Sr3Ti3Ga2 (P-4m2)

This crystal was built from Sr3Zr3Ga2 (P-4m2; itself made from Ce3Al by substitution) by replacing Zr by Ti.

GPAW relaxed the cell in PBEsol, with GPAW's PBE PAW data sets, plane waves to 550 eV, Gaussian smearing of 0.1 eV. A copy was also relaxed with the machine-learned potential PET-OMat-S.

Computing times, on virtual CPUs of a shared server
Method | k-points | One run
PBEsol (GPAW) | 8×8×4 | 2.4 min on 8 CPUs
PET-OMat-S | n/a | under 1 s on 1 CPU
One run is the wall time to compute the 8-atom cell from scratch, at fixed geometry with those k-points, plus any analysis of its bands, orbitals and charges, which differs between methods.

A machine-learned potential finds that this structure, once disturbed, distorts and gains at least 162 meV per atom. Bulk Sr3Ti3Ga2 was computed with parallel spins. At its relaxed geometry under PBEsol, one antiparallel start ends within 15 meV per magnetic atom, so the true order is left open.

data_Sr3Ti3Ga2
_symmetry_space_group_name_H-M 'P-4m2'
_symmetry_Int_Tables_number 115
_cell_length_a 4.643
_cell_length_b 4.643
_cell_length_c 8.965
_cell_angle_alpha 90
_cell_angle_beta 90
_cell_angle_gamma 90
loop_
_atom_site_label
_atom_site_fract_x
_atom_site_fract_y
_atom_site_fract_z
Ga1 0 0 0
Ga2 0 0 0.5
Sr1 0 0.5 0.258
Sr2 0.5 0.5 0
Ti1 0.5 0 0.3151
Ti2 0.5 0.5 0.5

Property | Method and value
Formation energy (eV/atom) | PBEsol gives 0.262, PET-OMat-S gives 0.265
Spin moment per atom (μB) | PBEsol gives 0.36
Volume per atom (Å³) | PBEsol gives 24.16, PET-OMat-S gives 26.24
Bulk modulus (GPa) | PET-OMat-S gives 25

It has no band gap in PBEsol, and the states at the Fermi level are mainly Ti d.

At 0 K, PET-OMat-S finds it unstable, with imaginary vibration in a supercell of 32 atoms (down to 48i cm⁻¹). In PBEsol it is unstable against its elements.